LuNi4C4 (P42/n)

The starting structure is that of NdCo4B4 (P42/n), with Co replaced by Ni, Nd replaced by Lu, and B replaced by C.

VASP relaxed the atoms and the lattice in PBE, with PBE PAW potentials (C, Ni_pv, Lu_3), a 520 eV cutoff, Gaussian smearing of 0.1 eV and 4×4×7 k-points along the computed cell's own vectors. The spins are collinear and spin–orbit coupling is left out, so no moment has an orbital part. An atom's moment is the part within a sphere round it, so the atoms' moments needn't add up to the cell's.

Computing times, on virtual CPUs of a shared server
Method | k-points | Work | Runs | Total CPU time
PBE (VASP) | 4×4×7 | 1 cell of 18 atoms, relaxed | 5 | 87 min
A total includes any relaxation, mostly from another method's geometry, and further runs for band edges, spin states, other properties or references, whose cells and meshes can differ.

A machine-learned potential finds that the relaxed structure, once disturbed, distorts and gains about 14 meV per atom or more. The PBE formation energy is against the pure elements, each relaxed by the same method, and has no fitted corrections. In a test on known compounds, such values lay typically 0.05 eV per atom from measured enthalpies, and over 0.18 in one case of ten.

The crystal is tetragonal, P42/n (No. 86, origin choice 1), with a = 6.896 Å, c = 3.835 Å. These and the sites are of the conventional cell, and the computed one has 18 atoms.

Element | Site | Position | Spin moment in PBE (μB)
C | 8g | 0.2203, 0.3214, 0.1371 | 0.00
Ni | 8g | 0.1615, 0.5953, 0.1869 | 0.00
Lu | 2a | 0, 0, 0 | 0.00

Property | Method and value
Net spin moment of the 18-atom cell | PBE gives 0.00 μB
Formation energy | PBE gives 0.117 eV/atom
Volume | PBE gives 10.13 Å³ per atom

In PBE the state given has no atom with a moment of 0.1 μB or more, and no gap or one of under 0.1 eV. Its spins started with sizes of 1.5 μB on Ni. The crystal was first relaxed from a start with parallel spins, and two other patterns of signs were then tried at that geometry. Both ended with much the same moments as the first. An order that wasn't tried may lie lower. The relaxation kept the symmetry of the atoms and their starting spins. Any distortions of under 0.02 Å were then averaged out.

As the formation energy is positive, the crystal is unstable against its elements in this method.